Relaxed structures: Fe3Co2Ni

Films of Fe3Co2Ni with (100) faces were cut to different thicknesses. Each has the bulk's composition, and bare surfaces. Indices refer to the conventional cell of the ordered crystal (Cmmm). On the cubic axes of the simpler crystal in which Co and Ni aren't told apart, (100) is of the type {110}. The in-plane lattice was held at the bulk's, and all atoms relaxed.

The (100) surface of Fe3Co2Ni (Cmmm), 3.9 Å film, spin-polarized, relaxed in PBE (VASP):
12
Lattice="3.0217 0 0 0 11.6977 0 0 0 14.9483" pbc="T T F"
Fe 0 1.974 6.47
Fe 0 5.849 6.452
Fe 0 9.723 6.47
Ni 1.511 0 6.603
Co 1.511 3.92 6.629
Co 1.511 7.777 6.629
Co 1.511 1.929 8.319
Ni 1.511 5.849 8.346
Co 1.511 9.769 8.319
Fe 0 0 8.496
Fe 0 3.875 8.479
Fe 0 7.823 8.479

The (100) surface of Fe3Co2Ni (Cmmm), 5.8 Å film, spin-polarized, relaxed in PBE (VASP):
18
Lattice="3.0217 0 0 0 11.6977 0 0 0 16.8965" pbc="T T F"
Fe 0 5.849 6.445
Fe 0 1.991 6.467
Fe 0 9.706 6.467
Ni 1.511 0 6.584
Co 1.511 3.917 6.586
Co 1.511 7.781 6.586
Fe 0 0 8.448
Co 1.511 1.94 8.448
Fe 0 3.893 8.448
Ni 1.511 5.849 8.448
Fe 0 7.805 8.448
Co 1.511 9.758 8.448
Ni 1.511 0 10.313
Co 1.511 3.917 10.311
Co 1.511 7.781 10.311
Fe 0 1.991 10.43
Fe 0 9.706 10.43
Fe 0 5.849 10.452

The (100) surface of Fe3Co2Ni (Cmmm), 7.8 Å film, spin-polarized, relaxed in PBE (VASP):
24
Lattice="3.0217 0 0 0 11.6977 0 0 0 18.8448" pbc="T T F"
Fe 0 5.849 6.407
Fe 0 1.986 6.461
Fe 0 9.712 6.461
Ni 1.511 0 6.589
Co 1.511 3.923 6.601
Co 1.511 7.775 6.601
Co 1.511 1.934 8.433
Fe 0 3.89 8.438
Ni 1.511 5.849 8.421
Fe 0 7.808 8.438
Co 1.511 9.763 8.433
Fe 0 0 8.454
Ni 1.511 0 10.424
Fe 0 1.959 10.407
Co 1.511 3.915 10.412
Fe 0 5.849 10.391
Co 1.511 7.783 10.412
Fe 0 9.739 10.407
Co 1.511 1.926 12.244
Co 1.511 9.771 12.244
Ni 1.511 5.849 12.256
Fe 0 0 12.438
Fe 0 3.863 12.383
Fe 0 7.834 12.383
